Relaxed structures: Nb2CN

In Nb2CN, every Nb atom was replaced by Ti or V. Each began in the structure of Nb2CN, and the atoms and the lattice relaxed within its symmetry.

Nb2CN (P3m1), relaxed in optB88-vdW (VASP):
{"group": "P3m1", "cell": {"a": 3.306, "c": 5.895}, "sites": [["C", "1b", "1/3", "2/3", 0.3674], ["N", "1c", "2/3", "1/3", 0.865], ["Nb", "1b", "1/3", "2/3", 0.0199], ["Nb", "1c", "2/3", "1/3", 0.5176]]}

Nb2CN (P3m1), relaxed in vdW-DF2 (SIESTA):
{"group": "P3m1", "cell": {"a": 3.395, "c": 5.892}, "sites": [["C", "1b", "1/3", "2/3", 0.3701], ["N", "1c", "2/3", "1/3", 0.8675], ["Nb", "1b", "1/3", "2/3", 0.0173], ["Nb", "1c", "2/3", "1/3", 0.5151]]}

Ti2CN (P-6m2), relaxed in PBEsol (our DFT code):
{"group": "P-6m2", "cell": {"a": 3.522, "c": 4.212}, "sites": [["C", "1a", 0, 0, 0], ["N", "1d", "1/3", "2/3", 0.5], ["Ti", "1b", 0, 0, 0.5], ["Ti", "1c", "1/3", "2/3", 0]]}

Ti2CN (P-6m2), relaxed in optB88-vdW (VASP):
{"group": "P-6m2", "cell": {"a": 3.55, "c": 4.261}, "sites": [["C", "1a", 0, 0, 0], ["N", "1d", "1/3", "2/3", 0.5], ["Ti", "1b", 0, 0, 0.5], ["Ti", "1c", "1/3", "2/3", 0]]}

Ti2CN (P-6m2), relaxed in r2SCAN (our DFT code):
{"group": "P-6m2", "cell": {"a": 3.541, "c": 4.247}, "sites": [["C", "1a", 0, 0, 0], ["N", "1d", "1/3", "2/3", 0.5], ["Ti", "1b", 0, 0, 0.5], ["Ti", "1c", "1/3", "2/3", 0]]}

Ti2CN (P-6m2), relaxed in vdW-DF2 (SIESTA):
{"group": "P-6m2", "cell": {"a": 3.619, "c": 4.355}, "sites": [["C", "1a", 0, 0, 0], ["N", "1d", "1/3", "2/3", 0.5], ["Ti", "1b", 0, 0, 0.5], ["Ti", "1c", "1/3", "2/3", 0]]}

V2CN (P-6m2), relaxed in PBEsol (our DFT code):
{"group": "P-6m2", "cell": {"a": 3.391, "c": 4.023}, "sites": [["C", "1a", 0, 0, 0], ["N", "1d", "1/3", "2/3", 0.5], ["V", "1b", 0, 0, 0.5], ["V", "1c", "1/3", "2/3", 0]]}

V2CN (P-6m2), relaxed in optB88-vdW (VASP):
{"group": "P-6m2", "cell": {"a": 3.424, "c": 4.079}, "sites": [["C", "1a", 0, 0, 0], ["N", "1d", "1/3", "2/3", 0.5], ["V", "1b", 0, 0, 0.5], ["V", "1c", "1/3", "2/3", 0]]}

V2CN (P-6m2), relaxed in vdW-DF2 (SIESTA):
{"group": "P-6m2", "cell": {"a": 3.496, "c": 4.178}, "sites": [["C", "1a", 0, 0, 0], ["N", "1d", "1/3", "2/3", 0.5], ["V", "1b", 0, 0, 0.5], ["V", "1c", "1/3", "2/3", 0]]}

V2CN (P3m1), held on the lattice of Nb2CN, spin-polarized, relaxed in PBEsol (our DFT code):
{"group": "P3m1", "cell": {"a": 3.266, "c": 5.786}, "sites": [["C", "1b", "1/3", "2/3", 0.3817], ["N", "1c", "2/3", "1/3", 0.8728], ["V", "1b", "1/3", "2/3", 0.9993], ["V", "1c", "2/3", "1/3", 0.5162]]}

V2CN (P3m1), held on the lattice of Nb2CN, spin-polarized, relaxed in optB88-vdW (VASP) (doubtful):
{"group": "P3m1", "cell": {"a": 3.306, "c": 5.895}, "sites": [["C", "1b", "1/3", "2/3", 0.3815], ["N", "1c", "2/3", "1/3", 0.8709], ["V", "1b", "1/3", "2/3", 0.0007], ["V", "1c", "2/3", "1/3", 0.5168]]}

V2CN (P3m1), held on the lattice of Nb2CN, spin-polarized, relaxed in r2SCAN (our DFT code) (doubtful):
{"group": "P3m1", "cell": {"a": 3.292, "c": 5.81}, "sites": [["C", "1b", "1/3", "2/3", 0.3849], ["N", "1c", "2/3", "1/3", 0.8686], ["V", "1b", "1/3", "2/3", 0.9981], ["V", "1c", "2/3", "1/3", 0.5184]]}

V2CN (P3m1), held on the lattice of Nb2CN, spin-polarized, relaxed in vdW-DF2 (SIESTA) (doubtful):
{"group": "P3m1", "cell": {"a": 3.395, "c": 5.89}, "sites": [["C", "1b", "1/3", "2/3", 0.3832], ["N", "1c", "2/3", "1/3", 0.8721], ["V", "1b", "1/3", "2/3", 0.9998], ["V", "1c", "2/3", "1/3", 0.5149]]}
